Tetragonal Sr3CaCl8 from first principles

This crystal was modelled from Sr3CaF8 (I4/mmm) by replacing F by Cl.

Method
HSE06: hybrid DFT, gave the structure
r2SCAN: meta-GGA DFT, relaxed for itself
SevenNet-0: machine-learned potential, relaxed for itself
r2SCAN+D3(BJ)-ATM: meta-GGA DFT, relaxed for itself

Computing times, on virtual CPUs of a shared Intel Xeon server
Method | k-points | One run
HSE06 | 5×5×5 | 1.8 min on 6 CPUs
r2SCAN | 5×5×5 | 3.8 min on 1 CPU
r2SCAN+D3(BJ)-ATM | 5×5×5 | 1.7 min on 1 CPU
HSE12s | 3×3×3 | 1.7 min on 2 CPUs
SevenNet-0 | n/a | under 1 s on 1 CPU
One run is the wall time to compute the 12-atom cell from scratch, at fixed geometry with those k-points, plus any analysis of its bands, orbitals and charges, which differs between methods. Semilocal runs correct the energies, forces and stresses of HSE12s for a coarse k-mesh, and a single run's time leaves them out.

Structure
The crystal is tetragonal, I4/mmm (No. 139), with a = 6.938 Å, c = 13.871 Å. Its sites are Cl 16m (0.254, 0.254, 0.1229); Ca 2b (0, 0, 1/2); Sr 2a (0, 0, 0), 4d (0, 1/2, 1/4). Sr has 8 Cl at 3.02 Å; Ca has 8 Cl at 2.95 Å.

Properties
Property | Method and value
Band gap (eV) | HSE06 gives 6.47, r2SCAN gives 5.71, r2SCAN+D3(BJ)-ATM gives 5.70
Formation energy (eV/atom) | HSE06 gives −2.634, r2SCAN gives −2.812, SevenNet-0 gives −2.540, r2SCAN+D3(BJ)-ATM gives −2.878
Volume per atom (Å³) | HSE06 gives 27.82, r2SCAN gives 27.65, SevenNet-0 gives 28.41, r2SCAN+D3(BJ)-ATM gives 27.26
Bulk modulus (GPa) | SevenNet-0 gives 36
Shear modulus (GPa) | SevenNet-0 gives 13
Debye temperature from elasticity (K) | SevenNet-0 gives 235
Highest TO phonon at Γ (cm⁻¹) | HSE06 gives 212, r2SCAN gives 217, SevenNet-0 gives 195

In HSE06 the gap is direct.

Stability
At 0 K, HSE06 finds no imaginary vibration at the zone centre.